Relaxed structures: NbRhCo2

In NbRhCo2, one Rh atom in 8 was replaced by Fe or Cu. All runs used one cell of 32 atoms, in which the atoms and the lattice relaxed.

NbRhCo2 (P4/mmm), relaxed in r2SCAN+rVV10:
{"group": "P4/mmm", "cell": {"a": 3.706, "c": 3.658}, "sites": [["Co", "2e", 0, 0.5, 0.5], ["Nb", "1a", 0, 0, 0], ["Rh", "1c", 0.5, 0.5, 0]]}

Fe substituting for Rh in NbRhCo2 (P4/mmm), 1 in 8, spin-polarized, relaxed in r2SCAN:
{"group": "I4/mmm", "cell": {"a": 7.431, "c": 14.919}, "sites": [["Co", "16n", 0, 0.2489, 0.3768], ["Co", "16n", 0, 0.2493, 0.1253], ["Fe", "2b", 0, 0, 0.5], ["Nb", "8f", 0.25, 0.25, 0.25], ["Nb", "8h", 0.2489, 0.2489, 0.5], ["Rh", "2a", 0, 0, 0], ["Rh", "4c", 0, 0.5, 0], ["Rh", "4d", 0, 0.5, 0.25], ["Rh", "4e", 0, 0, 0.252]]}

Fe substituting for Rh in NbRhCo2 (P4/mmm), 1 in 8, spin-polarized, relaxed in PBEsol:
{"group": "I4/mmm", "cell": {"a": 7.392, "c": 14.528}, "sites": [["Co", "16n", 0, 0.247, 0.3769], ["Co", "16n", 0, 0.2502, 0.125], ["Fe", "2b", 0, 0, 0.5], ["Nb", "8f", 0.25, 0.25, 0.25], ["Nb", "8h", 0.2476, 0.2476, 0.5], ["Rh", "2a", 0, 0, 0], ["Rh", "4c", 0, 0.5, 0], ["Rh", "4d", 0, 0.5, 0.25], ["Rh", "4e", 0, 0, 0.2504]]}

Fe substituting for Rh in NbRhCo2 (P4/mmm), 1 in 8, spin-polarized, relaxed in r2SCAN+rVV10:
{"group": "I4/mmm", "cell": {"a": 7.414, "c": 14.839}, "sites": [["Co", "16n", 0, 0.2485, 0.3768], ["Co", "16n", 0, 0.2494, 0.1252], ["Fe", "2b", 0, 0, 0.5], ["Nb", "8f", 0.25, 0.25, 0.25], ["Nb", "8h", 0.2488, 0.2488, 0.5], ["Rh", "2a", 0, 0, 0], ["Rh", "4c", 0, 0.5, 0], ["Rh", "4d", 0, 0.5, 0.25], ["Rh", "4e", 0, 0, 0.2518]]}

Cu substituting for Rh in NbRhCo2 (P4/mmm), 1 in 8, relaxed in r2SCAN:
{"group": "I4/mmm", "cell": {"a": 7.442, "c": 14.561}, "sites": [["Co", "16n", 0, 0.2478, 0.3763], ["Co", "16n", 0, 0.25, 0.125], ["Cu", "2b", 0, 0, 0.5], ["Nb", "8f", 0.25, 0.25, 0.25], ["Nb", "8h", 0.2495, 0.2495, 0], ["Rh", "2a", 0, 0, 0], ["Rh", "4c", 0, 0.5, 0], ["Rh", "4d", 0, 0.5, 0.25], ["Rh", "4e", 0, 0, 0.251]]}

Cu substituting for Rh in NbRhCo2 (P4/mmm), 1 in 8, relaxed in PBEsol:
{"group": "I4/mmm", "cell": {"a": 7.413, "c": 14.477}, "sites": [["Co", "16n", 0, 0.2478, 0.3762], ["Co", "16n", 0, 0.25, 0.1249], ["Cu", "2b", 0, 0, 0.5], ["Nb", "8f", 0.25, 0.25, 0.25], ["Nb", "8h", 0.2496, 0.2496, 0], ["Rh", "2a", 0, 0, 0], ["Rh", "4c", 0, 0.5, 0], ["Rh", "4d", 0, 0.5, 0.25], ["Rh", "4e", 0, 0, 0.2509]]}

Cu substituting for Rh in NbRhCo2 (P4/mmm), 1 in 8, relaxed in r2SCAN+rVV10:
{"group": "I4/mmm", "cell": {"a": 7.422, "c": 14.516}, "sites": [["Co", "16n", 0, 0.2477, 0.3763], ["Co", "16n", 0, 0.25, 0.125], ["Cu", "2b", 0, 0, 0.5], ["Nb", "8f", 0.25, 0.25, 0.25], ["Nb", "8h", 0.2496, 0.2496, 0], ["Rh", "2a", 0, 0, 0], ["Rh", "4c", 0, 0.5, 0], ["Rh", "4d", 0, 0.5, 0.25], ["Rh", "4e", 0, 0, 0.2509]]}
